Relaxed structures: TiMoGeSi3

Biaxial strain was applied to TiMoGeSi3 in the (001) plane. Positive strain is tensile. Indices refer to the conventional cell of the ordered crystal (C2). The atoms and the rest of the lattice relaxed, so that the only stress is the imposed one.

TiMoGeSi3 (C2), -0.75% biaxial strain in the (001) plane, relaxed in PBEsol (VASP):
{"group": "C2", "cell": {"a": 4.673, "b": 8.227, "c": 4.89, "beta": 118.4}, "sites": [["Ge", "2a", 0, 0.1628, 0], ["Mo", "2a", 0, 0.4988, 0], ["Si", "2a", 0, 0.8396, 0], ["Si", "2b", 0, 0.5937, 0.5], ["Si", "2b", 0, 0.9032, 0.5], ["Ti", "2b", 0, 0.2518, 0.5]]}

TiMoGeSi3 (C2), -1.5% biaxial strain in the (001) plane, relaxed in PBEsol (VASP):
{"group": "C2", "cell": {"a": 4.638, "b": 8.165, "c": 4.898, "beta": 118.11}, "sites": [["Ge", "2a", 0, 0.1632, 0], ["Mo", "2a", 0, 0.4989, 0], ["Si", "2a", 0, 0.8392, 0], ["Si", "2b", 0, 0.5934, 0.5], ["Si", "2b", 0, 0.9037, 0.5], ["Ti", "2b", 0, 0.2516, 0.5]]}

TiMoGeSi3 (C2), -2.25% biaxial strain in the (001) plane, relaxed in PBEsol (VASP):
{"group": "C2", "cell": {"a": 4.603, "b": 8.103, "c": 4.907, "beta": 117.81}, "sites": [["Ge", "2a", 0, 0.1635, 0], ["Mo", "2a", 0, 0.4989, 0], ["Si", "2a", 0, 0.8389, 0], ["Si", "2b", 0, 0.5929, 0.5], ["Si", "2b", 0, 0.9042, 0.5], ["Ti", "2b", 0, 0.2514, 0.5]]}

TiMoGeSi3 (C2), -2.25% biaxial strain in the (001) plane, other dimensions held, relaxed in PBEsol (VASP):
{"group": "C2", "cell": {"a": 4.603, "b": 8.103, "c": 4.857, "beta": 118.13}, "sites": [["Ge", "2a", 0, 0.1634, 0], ["Mo", "2a", 0, 0.4989, 0], ["Si", "2a", 0, 0.8389, 0], ["Si", "2b", 0, 0.593, 0.5], ["Si", "2b", 0, 0.9042, 0.5], ["Ti", "2b", 0, 0.2516, 0.5]]}
